Monoclinic ZrSnSe3Te from first principles

ZrSnSe3Te was derived from Zr2Se3Te (Cc) by replacing 50% of the Zr by Sn in an ordered pattern.

rev-vdW-DF2: plane-wave DFT (VASP), gave the structure
HSE06+D3(BJ): hybrid DFT (VASP), at the rev-vdW-DF2 geometry

Computing times, on virtual CPUs of a shared Intel Xeon server
Method | k-points | One run
rev-vdW-DF2 (VASP) | 5×5×6 | 2.6 min on 8 CPUs
r2SCAN+D3(BJ) (VASP) | 5×5×6 | 4.8 min on 4 CPUs
HSE06+D3(BJ) (VASP) | 3×3×3 | 12 min on 16 CPUs
One run is the wall time to compute the 12-atom cell from scratch, at fixed geometry with those k-points, plus any analysis of its bands, orbitals and charges, which differs between methods.

Spin-orbit coupling is left out of the properties listed below, though the crystal holds Te.

The crystal is monoclinic (Cc). Its primitive cell in extended XYZ format, in Å:
12
Lattice="6.6935 -3.9525 -0.119 6.6935 3.9525 -0.119 -1.8285 0 6.4599" pbc="T T T"
Se 7.808 -0.992 1.357
Se 6.893 0.992 4.587
Se 7.035 -2.875 4.68
Se 7.949 2.875 1.45
Se 10.401 -0.823 4.623
Se 11.315 0.823 1.393
Zr 6.852 -3.167 -0.028
Zr 5.938 3.167 3.202
Sn 5.651 -0.951 2.98
Sn 4.737 0.951 6.21
Te 4.306 1.175 1.551
Te 3.392 -1.175 4.781

Zr has 5 Se at 2.62 to 2.75 and 1 Te at 3.06 Å; Sn has 4 Se at 2.70 to 2.92 and 2 Te at 2.89 to 2.90 Å.

Method | Band gap (eV) | Formation energy (eV/atom) | Volume per atom (Å³)
rev-vdW-DF2 | 0.00 | −0.710 | 28.34
HSE06+D3(BJ) | 0.45 | n/a | n/a

It has no band gap in rev-vdW-DF2.